Relaxed structures: Zr6VTe2

In Zr6VTe2, a fraction x of the Zr atoms was replaced by Sc. Every composition used one cell of 9 atoms with 6 of these sites, and the atoms and the lattice relaxed.

Zr5ScVTe2 (Amm2), relaxed in LDA (VASP):
{"group": "Amm2", "cell": {"a": 3.632, "b": 13.279, "c": 7.638}, "sites": [["Sc", "2a", 0, 0, 0.2429], ["Te", "4d", 0, 0.1647, 0.4982], ["V", "2b", 0.5, 0, 0.9962], ["Zr", "2b", 0.5, 0, 0.6035], ["Zr", "4d", 0, 0.1224, 0.8807], ["Zr", "4e", 0.5, 0.2035, 0.1997]]}

Zr2Sc4VTe2 (Amm2), relaxed in LDA (VASP):
{"group": "Amm2", "cell": {"a": 3.751, "b": 13.097, "c": 7.658}, "sites": [["Sc", "2a", 0, 0, 0.2404], ["Sc", "2b", 0.5, 0, 0.609], ["Sc", "4e", 0.5, 0.1982, 0.1968], ["Te", "4d", 0, 0.1655, 0.4988], ["V", "2b", 0.5, 0, 0.0005], ["Zr", "4d", 0, 0.1185, 0.8796]]}

ZrSc5VTe2 (Amm2), relaxed in LDA (VASP):
{"group": "Amm2", "cell": {"a": 3.82, "b": 13.164, "c": 7.519}, "sites": [["Sc", "2b", 0.5, 0, 0.3958], ["Sc", "4d", 0, 0.1184, 0.1186], ["Sc", "4e", 0.5, 0.1944, 0.8029], ["Te", "4d", 0, 0.1688, 0.4989], ["V", "2b", 0.5, 0, 0.9995], ["Zr", "2a", 0, 0, 0.7641]]}

Sc6VTe2 (P-62m), relaxed in LDA (VASP):
{"group": "P-62m", "cell": {"a": 7.507, "c": 3.885}, "sites": [["Sc", "3f", 0, 0.2344, 0], ["Sc", "3g", 0, 0.6098, 0.5], ["Te", "2c", "1/3", "2/3", 0], ["V", "1b", 0, 0, 0.5]]}
